Relaxed structures: Pd10ZnHg

In Pd10ZnHg, every Hg atom was replaced by Mg, Ag, Cd or In. Each began in the structure of Pd10ZnHg, and the atoms and the lattice relaxed within its symmetry.

Pd10ZnHg (C2/m), relaxed in GAM (VASP):
{"group": "C2/m", "cell": {"a": 9.451, "b": 8.535, "c": 4.943, "beta": 99.71}, "sites": [["Hg", "2b", 0, 0.5, 0], ["Pd", "4g", 0, 0.1619, 0], ["Pd", "4h", 0, 0.328, 0.5], ["Pd", "4i", 0.2463, 0, 0.2583], ["Pd", "8j", 0.2459, 0.1665, 0.7496], ["Zn", "2c", 0, 0, 0.5]]}

Pd10MgZn (C2/m), relaxed in PBEsol (our DFT code):
{"group": "C2/m", "cell": {"a": 9.06, "b": 8.228, "c": 4.75, "beta": 99.77}, "sites": [["Mg", "2b", 0, 0.5, 0], ["Pd", "4g", 0, 0.1642, 0], ["Pd", "4h", 0, 0.3323, 0.5], ["Pd", "4i", 0.2486, 0, 0.2545], ["Pd", "8j", 0.248, 0.1661, 0.7501], ["Zn", "2c", 0, 0, 0.5]]}

Pd10MgZn (C2/m), relaxed in HSE06 (our DFT code):
{"group": "C2/m", "cell": {"a": 9.107, "b": 8.309, "c": 4.798, "beta": 99.36}, "sites": [["Mg", "2b", 0, 0.5, 0], ["Pd", "4g", 0, 0.1647, 0], ["Pd", "4h", 0, 0.3327, 0.5], ["Pd", "4i", 0.2486, 0, 0.254], ["Pd", "8j", 0.2483, 0.1653, 0.7503], ["Zn", "2c", 0, 0, 0.5]]}

Pd10MgZn (C2/m), relaxed in HISS (our DFT code):
{"group": "C2/m", "cell": {"a": 9.082, "b": 8.304, "c": 4.807, "beta": 99.01}, "sites": [["Mg", "2b", 0, 0.5, 0], ["Pd", "4g", 0, 0.1647, 0], ["Pd", "4h", 0, 0.3326, 0.5], ["Pd", "4i", 0.2483, 0, 0.2542], ["Pd", "8j", 0.2482, 0.165, 0.7503], ["Zn", "2c", 0, 0, 0.5]]}

Pd10ZnCd (C2/m), relaxed in PBEsol (our DFT code):
{"group": "C2/m", "cell": {"a": 9.108, "b": 8.242, "c": 4.777, "beta": 99.59}, "sites": [["Cd", "2b", 0, 0.5, 0], ["Pd", "4g", 0, 0.1624, 0], ["Pd", "4h", 0, 0.3295, 0.5], ["Pd", "4i", 0.2467, 0, 0.2575], ["Pd", "8j", 0.2462, 0.1668, 0.7496], ["Zn", "2c", 0, 0, 0.5]]}

Pd10ZnCd (C2/m), relaxed in HSE06 (our DFT code):
{"group": "C2/m", "cell": {"a": 9.155, "b": 8.321, "c": 4.837, "beta": 98.91}, "sites": [["Cd", "2b", 0, 0.5, 0], ["Pd", "4g", 0, 0.1626, 0], ["Pd", "4h", 0, 0.3296, 0.5], ["Pd", "4i", 0.2463, 0, 0.2582], ["Pd", "8j", 0.2461, 0.1661, 0.7501], ["Zn", "2c", 0, 0, 0.5]]}

Pd10ZnCd (C2/m), relaxed in HISS (our DFT code):
{"group": "C2/m", "cell": {"a": 9.123, "b": 8.306, "c": 4.848, "beta": 98.45}, "sites": [["Cd", "2b", 0, 0.5, 0], ["Pd", "4g", 0, 0.1627, 0], ["Pd", "4h", 0, 0.3296, 0.5], ["Pd", "4i", 0.246, 0, 0.2585], ["Pd", "8j", 0.246, 0.1656, 0.7504], ["Zn", "2c", 0, 0, 0.5]]}

Pd10ZnIn (C2/m), relaxed in PBEsol (our DFT code):
{"group": "C2/m", "cell": {"a": 9.124, "b": 8.26, "c": 4.778, "beta": 99.88}, "sites": [["In", "2b", 0, 0.5, 0], ["Pd", "4g", 0, 0.1629, 0], ["Pd", "4h", 0, 0.3299, 0.5], ["Pd", "4i", 0.2466, 0, 0.2562], ["Pd", "8j", 0.2469, 0.1664, 0.7497], ["Zn", "2c", 0, 0, 0.5]]}

Pd10ZnIn (C2/m), relaxed in GAM (VASP):
{"group": "C2/m", "cell": {"a": 9.429, "b": 8.531, "c": 4.922, "beta": 100.23}, "sites": [["In", "2b", 0, 0.5, 0], ["Pd", "4g", 0, 0.1636, 0], ["Pd", "4h", 0, 0.3303, 0.5], ["Pd", "4i", 0.2478, 0, 0.2556], ["Pd", "8j", 0.2474, 0.1657, 0.75], ["Zn", "2c", 0, 0, 0.5]]}

Pd10ZnIn (C2/m), relaxed in HSE06 (our DFT code):
{"group": "C2/m", "cell": {"a": 9.225, "b": 8.344, "c": 4.815, "beta": 100.45}, "sites": [["In", "2b", 0, 0.5, 0], ["Pd", "4g", 0, 0.1636, 0], ["Pd", "4h", 0, 0.3306, 0.5], ["Pd", "4i", 0.2472, 0, 0.2548], ["Pd", "8j", 0.2473, 0.1653, 0.7495], ["Zn", "2c", 0, 0, 0.5]]}

Pd10ZnIn (C2/m), relaxed in HISS (our DFT code):
{"group": "C2/m", "cell": {"a": 9.218, "b": 8.342, "c": 4.808, "beta": 100.53}, "sites": [["In", "2b", 0, 0.5, 0], ["Pd", "4g", 0, 0.1639, 0], ["Pd", "4h", 0, 0.3308, 0.5], ["Pd", "4i", 0.2475, 0, 0.2545], ["Pd", "8j", 0.2475, 0.1649, 0.7496], ["Zn", "2c", 0, 0, 0.5]]}
